Relaxed structures: CI2Se4

Hydrostatic pressure was applied to CI2Se4. The atoms and the lattice relaxed at each pressure.

CI2Se4 (Pna21), relaxed in r2SCAN+rVV10 (our DFT code) (doubtful: it relaxed to a cell whose proportions differ from the given one's by over 8%):
{"group": "Pna2_1", "cell": {"a": 21.7, "b": 4.26, "c": 9.028}, "sites": [["C", "4a", 0.1185, 0.4243, 0.7497], ["I", "4a", 0.0231, 0.8914, 0.2542], ["I", "4a", 0.1757, 0.4681, 0.4056], ["Se", "4a", 0.076, 0.2756, 0.585], ["Se", "4a", 0.0883, 0.4214, 0.94], ["Se", "4a", 0.1859, 0.6544, 0.0051], ["Se", "4a", 0.197, 0.5972, 0.7428]]}

CI2Se4 (Pna21), at 2 GPa, relaxed in HSE06+D3 (VASP):
{"group": "Pna2_1", "cell": {"a": 21.597, "b": 4.132, "c": 8.535}, "sites": [["C", "4a", 0.1227, 0.4316, 0.7512], ["I", "4a", 0.0156, 0.9019, 0.266], ["I", "4a", 0.1726, 0.4974, 0.3827], ["Se", "4a", 0.0762, 0.2902, 0.5825], ["Se", "4a", 0.0985, 0.4019, 0.9555], ["Se", "4a", 0.1952, 0.6516, 0.011], ["Se", "4a", 0.1993, 0.6238, 0.7336]]}

CI2Se4 (Pna21), at 2 GPa, relaxed in rVV10 (our DFT code):
{"group": "Pna2_1", "cell": {"a": 21.389, "b": 4.057, "c": 8.844}, "sites": [["C", "4a", 0.1193, 0.4367, 0.7514], ["I", "4a", 0.0257, 0.9125, 0.2563], ["I", "4a", 0.1742, 0.5, 0.3904], ["Se", "4a", 0.0748, 0.2814, 0.5821], ["Se", "4a", 0.0897, 0.4219, 0.9487], ["Se", "4a", 0.1912, 0.6795, 0.0134], ["Se", "4a", 0.1992, 0.6294, 0.74]]}

CI2Se4 (Pna21), at 2 GPa, relaxed in r2SCAN+D3(BJ) (our DFT code):
{"group": "Pna2_1", "cell": {"a": 21.289, "b": 4.051, "c": 8.755}, "sites": [["C", "4a", 0.1195, 0.4373, 0.7505], ["I", "4a", 0.0228, 0.9058, 0.2581], ["I", "4a", 0.1741, 0.4941, 0.3942], ["Se", "4a", 0.0751, 0.2847, 0.5824], ["Se", "4a", 0.0909, 0.4231, 0.9477], ["Se", "4a", 0.1905, 0.6728, 0.0099], ["Se", "4a", 0.1987, 0.6261, 0.7396]]}

CI2Se4 (Pna21), at 2 GPa, relaxed in r2SCAN+rVV10 (our DFT code):
{"group": "Pna2_1", "cell": {"a": 21.31, "b": 4.036, "c": 8.732}, "sites": [["C", "4a", 0.1196, 0.438, 0.7507], ["I", "4a", 0.0225, 0.9082, 0.2589], ["I", "4a", 0.1737, 0.4936, 0.3925], ["Se", "4a", 0.075, 0.2843, 0.5824], ["Se", "4a", 0.0912, 0.4237, 0.9487], ["Se", "4a", 0.191, 0.6747, 0.0103], ["Se", "4a", 0.1987, 0.6283, 0.739]]}

CI2Se4 (Pna21), at 4 GPa, relaxed in HSE06+D3 (VASP):
{"group": "Pna2_1", "cell": {"a": 21.101, "b": 3.959, "c": 8.43}, "sites": [["C", "4a", 0.1218, 0.4436, 0.7512], ["I", "4a", 0.0182, 0.9113, 0.2633], ["I", "4a", 0.1728, 0.5247, 0.3821], ["Se", "4a", 0.0748, 0.2981, 0.5794], ["Se", "4a", 0.0966, 0.4097, 0.957], ["Se", "4a", 0.1953, 0.6712, 0.0149], ["Se", "4a", 0.2, 0.6466, 0.7345]]}

CI2Se4 (Pna21), at 4 GPa, relaxed in rVV10 (our DFT code):
{"group": "Pna2_1", "cell": {"a": 21.078, "b": 3.936, "c": 8.708}, "sites": [["C", "4a", 0.1195, 0.4472, 0.7517], ["I", "4a", 0.0257, 0.9221, 0.2571], ["I", "4a", 0.1736, 0.5205, 0.3868], ["Se", "4a", 0.0741, 0.2886, 0.5803], ["Se", "4a", 0.0901, 0.4272, 0.952], ["Se", "4a", 0.193, 0.696, 0.016], ["Se", "4a", 0.2, 0.6506, 0.7386]]}

CI2Se4 (Pna21), at 4 GPa, relaxed in r2SCAN+D3(BJ) (our DFT code):
{"group": "Pna2_1", "cell": {"a": 20.933, "b": 3.918, "c": 8.615}, "sites": [["C", "4a", 0.1195, 0.4463, 0.7508], ["I", "4a", 0.0237, 0.915, 0.2583], ["I", "4a", 0.1737, 0.5125, 0.3903], ["Se", "4a", 0.0742, 0.2899, 0.5803], ["Se", "4a", 0.0908, 0.4275, 0.9509], ["Se", "4a", 0.1921, 0.6879, 0.013], ["Se", "4a", 0.1995, 0.6451, 0.7388]]}

CI2Se4 (Pna21), at 4 GPa, relaxed in r2SCAN+rVV10 (our DFT code):
{"group": "Pna2_1", "cell": {"a": 20.953, "b": 3.91, "c": 8.603}, "sites": [["C", "4a", 0.1195, 0.4474, 0.751], ["I", "4a", 0.0235, 0.9163, 0.2588], ["I", "4a", 0.1735, 0.5122, 0.3892], ["Se", "4a", 0.0742, 0.2895, 0.5803], ["Se", "4a", 0.091, 0.4297, 0.9515], ["Se", "4a", 0.1923, 0.6908, 0.0132], ["Se", "4a", 0.1995, 0.6472, 0.7383]]}

CI2Se4 (Pna21), at 6 GPa, relaxed in HSE06+D3 (VASP):
{"group": "Pna2_1", "cell": {"a": 20.741, "b": 3.847, "c": 8.353}, "sites": [["C", "4a", 0.1212, 0.452, 0.751], ["I", "4a", 0.0199, 0.9177, 0.2616], ["I", "4a", 0.173, 0.5435, 0.3822], ["Se", "4a", 0.074, 0.3031, 0.5772], ["Se", "4a", 0.0951, 0.4163, 0.9578], ["Se", "4a", 0.1952, 0.6864, 0.0175], ["Se", "4a", 0.2005, 0.663, 0.735]]}

CI2Se4 (Pna21), at 6 GPa, relaxed in rVV10 (our DFT code):
{"group": "Pna2_1", "cell": {"a": 20.811, "b": 3.847, "c": 8.614}, "sites": [["C", "4a", 0.1194, 0.454, 0.7517], ["I", "4a", 0.0262, 0.9278, 0.2567], ["I", "4a", 0.1735, 0.5357, 0.3855], ["Se", "4a", 0.0737, 0.2927, 0.5785], ["Se", "4a", 0.0897, 0.4325, 0.9536], ["Se", "4a", 0.1937, 0.7088, 0.0181], ["Se", "4a", 0.2006, 0.6648, 0.7382]]}

CI2Se4 (Pna21), at 6 GPa, relaxed in r2SCAN+D3(BJ) (our DFT code):
{"group": "Pna2_1", "cell": {"a": 20.667, "b": 3.826, "c": 8.508}, "sites": [["C", "4a", 0.1194, 0.4534, 0.751], ["I", "4a", 0.0243, 0.9212, 0.2584], ["I", "4a", 0.1735, 0.5261, 0.3877], ["Se", "4a", 0.0736, 0.2936, 0.5787], ["Se", "4a", 0.0907, 0.4328, 0.9533], ["Se", "4a", 0.1931, 0.7012, 0.0153], ["Se", "4a", 0.2001, 0.6599, 0.738]]}

CI2Se4 (Pna21), at 6 GPa, relaxed in r2SCAN+rVV10 (our DFT code):
{"group": "Pna2_1", "cell": {"a": 20.679, "b": 3.821, "c": 8.505}, "sites": [["C", "4a", 0.1194, 0.4543, 0.7511], ["I", "4a", 0.0242, 0.922, 0.2586], ["I", "4a", 0.1734, 0.5264, 0.3873], ["Se", "4a", 0.0737, 0.2934, 0.5786], ["Se", "4a", 0.0906, 0.434, 0.9535], ["Se", "4a", 0.1931, 0.7028, 0.0155], ["Se", "4a", 0.2001, 0.6614, 0.7379]]}
